Computed properties of HfZrTi2Ge2 (P4mm)

This crystal was modelled from HfTiSi (P4/nmm) by replacing Si by Ge, then making a 1 + 1 superlattice of Hf and Zr (100) planes (on the ordered crystal's own axes).

r2SCAN: meta-GGA DFT (VASP), gave the structure
PBEsol: plane-wave DFT (VASP), relaxed for itself
RPA@r2SCAN: random-phase approximation (VASP), at the r2SCAN geometry
PET-OMAD-S: machine-learned potential, relaxed for itself

Computing times, on virtual CPUs of a shared Intel Xeon server
Method | k-points | One run
r2SCAN (VASP) | 10×10×5 | not given
r2SCAN (GPAW) | 10×10×5 | 1.7 min on 8 CPUs
PBEsol (VASP) | 10×10×5 | not given
rSCAN (VASP) | 10×10×5 | not given
rMS-RPBEl (VASP) | 10×10×5 | not given
RPA@r2SCAN (VASP) | n/a | not given
PET-OMAD-S | n/a | under 1 s on 1 CPU
PBEsol+DMFT (w2dynamics) | 12×12×6 | not given
One run is the wall time to compute the 6-atom cell from scratch, at fixed geometry with those k-points, plus any analysis of its bands, orbitals and charges, which differs between methods. The RPA's time for a cell covers about twenty starts of its program, on the primitive cell and several k-meshes, which count as one run. DMFT's k-points and times are for primitive cells, which can have fewer atoms, and one run covers its bands and all the iterations of its loop.

The RPA's numerical error is about 5 meV per atom in a crystal with a clear gap and 15 in one without, or at times three times that, so it doesn't resolve smaller differences. The density of states is a broadened average over interpolated bands, and can be 20% or more from the value at the Fermi level itself.

data_HfZrTi2Ge2
_symmetry_space_group_name_H-M 'P4mm'
_symmetry_Int_Tables_number 99
_cell_length_a 3.811
_cell_length_b 3.811
_cell_length_c 7.384
_cell_angle_alpha 90
_cell_angle_beta 90
_cell_angle_gamma 90
loop_
_atom_site_label
_atom_site_fract_x
_atom_site_fract_y
_atom_site_fract_z
Ge1 0 0 0.7391
Ge2 0.5 0.5 0.261
Ti1 0 0.5 0.9992
Zr1 0 0 0.3581
Hf1 0.5 0.5 0.6435

Property | Method and value
Formation energy (eV/atom) | r2SCAN gives −0.779, PBEsol gives −0.777, RPA@r2SCAN gives −0.745, PET-OMAD-S gives −0.790
Volume per atom (Å³) | r2SCAN gives 17.88, PBEsol gives 17.42, PET-OMAD-S gives 17.46
Bulk modulus (GPa) | PET-OMAD-S gives 120
Density of states within 0.4 eV of E_F (states/eV per atom) | r2SCAN gives 0.75, PBEsol gives 0.79

It has no band gap in r2SCAN, and the states at the Fermi level are mainly Ti d. Dynamical mean-field theory (PBEsol+DMFT in w2dynamics; U = 3.7 eV and J = 0.57 eV on Ti d) describes the paramagnet at 600 K. Such results depend on U and J. The paramagnet is a Fermi liquid. It has a mass enhancement of 1.2 and no large unscreened d moment.

At 0 K, PET-OMAD-S finds no imaginary vibration in a supercell of 24 atoms.